Relaxed structures: GeS2

In GeS2, one Ge atom in 12 (site 1 of 2) was replaced by V or Se. All runs used one cell of 36 atoms, in which the atoms and the lattice relaxed.

V substituting for Ge (site 1 of 2) in GeS2 (Fdd2), 1 in 12, spin-polarized, relaxed in HSE06:
36
Lattice="0 0 8.3486 -10.9451 0.0156 0 5.4882 -11.404 0" pbc="T T T"
Ge -3.943 -8.27 0.006
Ge -1.514 -3.118 0.006
S -4.516 -6.251 0.739
S -0.941 -5.138 0.739
S -5.009 -9.74 1.283
S -0.448 -1.648 1.283
Ge -2.728 -5.694 1.939
S 0.989 -8.486 2.041
S -6.446 -2.902 2.041
Ge -1.219 -8.815 2.099
Ge -4.238 -2.574 2.099
S -1.818 -10.79 2.909
S -3.639 -0.599 2.909
S -2.249 -7.321 3.382
S -3.208 -4.067 3.382
V -5.473 0.008 4.013
S 3.723 -8.646 4.123
S -9.18 -2.742 4.123
Ge 1.525 -8.29 4.2
Ge -6.982 -3.098 4.2
S 0.96 -6.255 4.902
S -6.417 -5.133 4.902
S 0.462 -9.787 5.464
S -5.919 -1.601 5.464
Ge 2.744 -5.702 6.112
S -4.479 -8.456 6.2
S -0.978 -2.932 6.2
Ge -6.678 -8.81 6.276
Ge 1.221 -2.578 6.276
S 3.698 -10.851 6.999
S -9.155 -0.537 6.999
S 3.216 -7.34 7.55
S -8.673 -4.048 7.55
Ge 0 0 8.202
S -1.743 -8.631 8.291
S -3.714 -2.758 8.291

V substituting for Ge (site 1 of 2) in GeS2 (Fdd2), 1 in 12, spin-polarized, relaxed in PBEsol:
36
Lattice="0 0 7.921 -11.0546 0.0047 0 5.5321 -11.2501 0" pbc="T T T"
S -4.594 -6.089 0.697
S -0.928 -5.157 0.697
S -5.124 -9.568 1.326
S -0.399 -1.678 1.326
S 0.877 -8.382 1.822
S -6.399 -2.863 1.822
Ge -2.761 -5.623 1.884
Ge -1.322 -8.747 1.98
Ge -4.2 -2.498 1.98
S -1.873 -10.744 2.79
S -3.649 -0.501 2.79
S -2.328 -7.276 3.322
S -3.194 -3.97 3.322
S 3.645 -8.532 3.79
S -9.168 -2.714 3.79
V -5.527 0.002 3.86
Ge 1.454 -8.151 3.968
Ge -6.977 -3.094 3.968
S 0.936 -6.087 4.64
S -6.458 -5.158 4.64
S 0.446 -9.659 5.299
S -5.969 -1.586 5.299
S -4.643 -8.346 5.763
Ge 2.766 -5.625 5.837
S -0.88 -2.9 5.763
Ge 4.224 -8.742 5.933
Ge -9.746 -2.504 5.933
S 3.7 -10.792 6.632
S -9.222 -0.454 6.632
S 3.188 -7.29 7.27
S -8.71 -3.955 7.27
S -1.881 -8.533 7.751
S -3.641 -2.713 7.751
Ge 0 0 7.828
Ge -4.072 -8.134 7.908
Ge -1.451 -3.111 7.908

V substituting for Ge (site 1 of 2) in GeS2 (Fdd2), 1 in 12, spin-polarized, relaxed in r2SCAN (doubtful: it relaxed to a cell whose proportions differ from the given one's by over 8%):
36
Lattice="0 0 7.867 -11.2345 0.008 0 5.6254 -11.3571 0" pbc="T T T"
S -4.625 -6.192 0.706
S -0.984 -5.157 0.706
S -5.148 -9.675 1.32
S -0.461 -1.674 1.32
S 0.874 -8.463 1.796
S -6.483 -2.886 1.796
Ge -2.805 -5.675 1.883
Ge -1.326 -8.802 1.955
Ge -4.283 -2.547 1.955
S -1.871 -10.785 2.783
S -3.739 -0.564 2.783
S -2.31 -7.322 3.298
S -3.299 -4.027 3.298
S 3.685 -8.621 3.752
S -9.295 -2.729 3.752
Ge 1.498 -8.245 3.93
Ge -7.107 -3.104 3.93
V -5.617 0.004 3.853
S 0.996 -6.187 4.619
S -6.605 -5.162 4.619
S 0.493 -9.727 5.272
S -6.102 -1.622 5.272
S -4.736 -8.419 5.71
S -0.873 -2.93 5.71
Ge 2.813 -5.679 5.811
Ge 4.31 -8.803 5.883
Ge -9.919 -2.547 5.883
S 3.803 -10.844 6.607
S -9.412 -0.505 6.607
S 3.292 -7.341 7.221
S -8.901 -4.008 7.221
S -1.928 -8.613 7.683
S -3.681 -2.736 7.683
Ge -4.118 -8.231 7.843
Ge -1.491 -3.118 7.843
Ge 0 0 7.789

Se substituting for Ge (site 1 of 2) in GeS2 (Fdd2), 1 in 12, relaxed in HSE06:
36
Lattice="0 0 7.7793 -11.4237 0.1821 0 5.8982 -11.5073 0" pbc="T T T"
S -4.569 -6.19 0.664
S -0.957 -5.135 0.664
S -5.14 -9.655 1.243
S -0.385 -1.671 1.243
Ge -2.763 -5.663 1.843
S 0.823 -8.93 1.852
S -6.348 -2.395 1.852
Ge -1.45 -8.901 2.091
Ge -4.075 -2.425 2.091
S -2.15 -10.632 3.189
S -3.375 -0.694 3.189
S -2.167 -7.2 3.313
S -3.358 -4.125 3.313
S 3.855 -8.686 3.638
S -9.381 -2.639 3.638
Se -5.712 0.091 3.613
Ge 1.658 -8.419 3.851
Ge -7.183 -2.906 3.851
S 1.135 -6.358 4.486
S -6.661 -4.967 4.486
S 0.747 -9.952 5.23
S -6.273 -1.373 5.23
S -4.708 -8.371 5.576
S -0.818 -2.954 5.576
Ge 2.949 -5.754 5.652
Ge 4.527 -8.904 5.759
Ge -10.053 -2.421 5.759
S 4.066 -10.971 6.445
S -9.591 -0.354 6.445
S 3.484 -7.412 7.061
S -9.01 -3.913 7.061
Ge 0 0 7.608
S -1.899 -8.66 7.686
Ge -4.077 -8.221 7.711
Ge -1.449 -3.104 7.711
S -3.627 -2.665 7.686

Se substituting for Ge (site 1 of 2) in GeS2 (Fdd2), 1 in 12, relaxed in PBEsol:
36
Lattice="0 0 6.9186 -11.7561 0.1595 0 6.0498 -11.3546 0" pbc="T T T"
S -4.714 -6.049 0.605
S -0.992 -5.146 0.605
S -5.252 -9.487 1.327
S -0.454 -1.708 1.327
S 0.667 -8.952 1.48
S -6.373 -2.243 1.48
Ge -2.853 -5.598 1.745
Ge -1.593 -8.833 1.831
Ge -4.114 -2.362 1.831
S -2.217 -10.618 2.889
S -3.49 -0.577 2.889
S 3.764 -8.564 2.99
S -9.47 -2.632 2.99
S -2.205 -7.166 3.181
S -3.501 -4.029 3.181
Se -5.878 0.08 3.23
Ge 1.592 -8.307 3.421
Ge -7.299 -2.888 3.421
S 1.139 -6.195 3.938
S -6.845 -5 3.938
S -5.046 -8.282 4.699
S -0.66 -2.914 4.699
S 0.775 -9.796 4.892
S -6.482 -1.399 4.892
Ge 4.545 -8.814 5.068
Ge 3.025 -5.677 5.053
Ge -10.252 -2.381 5.068
S 4.151 -10.889 5.783
S -9.858 -0.306 5.783
S 3.548 -7.357 6.456
S -9.254 -3.838 6.456
S -2.115 -8.514 6.593
S -3.591 -2.681 6.593
Ge -4.289 -8.099 6.79
Ge -1.417 -3.096 6.79
Ge 0 0 6.879

Se substituting for Ge (site 1 of 2) in GeS2 (Fdd2), 1 in 12, relaxed in r2SCAN (doubtful: it relaxed to a cell whose proportions differ from the given one's by over 8%):
36
Lattice="0 0 7.0454 -11.8451 0.1691 0 6.1033 -11.4673 0" pbc="T T T"
S -4.715 -6.146 0.621
S -1.026 -5.152 0.621
S -5.269 -9.597 1.305
S -0.473 -1.701 1.305
S 0.7 -8.898 1.499
S -6.441 -2.4 1.499
Ge -2.871 -5.649 1.766
Ge -1.559 -8.875 1.854
Ge -4.183 -2.424 1.854
S -2.197 -10.65 2.912
S -3.544 -0.648 2.912
S 3.808 -8.663 3.098
S -9.55 -2.635 3.098
S -2.213 -7.214 3.184
S -3.529 -4.084 3.184
Se -5.923 0.085 3.308
Ge 1.633 -8.379 3.458
Ge -7.374 -2.92 3.458
S 1.189 -6.294 4.074
S -6.931 -5.004 4.074
S -5.072 -8.342 4.837
S -0.67 -2.957 4.837
S 0.784 -9.883 4.911
S -6.526 -1.416 4.911
Ge 4.606 -8.879 5.175
Ge 3.052 -5.734 5.196
Ge -10.348 -2.419 5.175
S 4.227 -10.954 5.887
S -9.968 -0.345 5.887
S 3.62 -7.417 6.567
S -9.362 -3.881 6.567
S -2.124 -8.606 6.746
S -3.618 -2.692 6.746
Ge -4.296 -8.189 6.924
Ge -1.445 -3.109 6.924
Ge 0 0 6.995
